Relaxed structures: SnSi2

Superlattices of SnSi2 and SnGe2 were built with (100) interfaces. Each has n planes of Si and then n of Ge, and n was varied. Each stands free: its atoms and lattice relaxed, so the two kinds of layer share one in-plane lattice. The two pure crystals are given unstrained, in the same structure.

SnSiGe (Pmma), 1 + 1 superlattice, relaxed in PBE (GPAW):
{"group": "Pmma", "cell": {"a": 12.672, "b": 4.158, "c": 5.981}, "sites": [["Ge", "4i", 0.0715, 0, 0.1437], ["Si", "4j", 0.0712, 0.5, 0.3705], ["Sn", "2e", 0.25, 0, 0.9086], ["Sn", "2f", 0.25, 0.5, 0.5957]]}

SnSiGe (Pmna), 2 + 2 superlattice, relaxed in PBE (GPAW):
{"group": "Pmna", "cell": {"a": 12.662, "b": 8.327, "c": 5.974}, "sites": [["Ge", "8i", 0.1771, 0.1307, 0.3894], ["Si", "8i", 0.18, 0.381, 0.6158], ["Sn", "4h", 0, 0.1301, 0.1479], ["Sn", "4h", 0, 0.3803, 0.8359]]}

SnGe2 (Imma), relaxed in PBE (GPAW):
{"group": "Imma", "cell": {"a": 4.256, "b": 12.88, "c": 6.088}, "sites": [["Ge", "8h", 0, 0.0736, 0.1348], ["Sn", "4e", 0, 0.25, 0.9005]]}
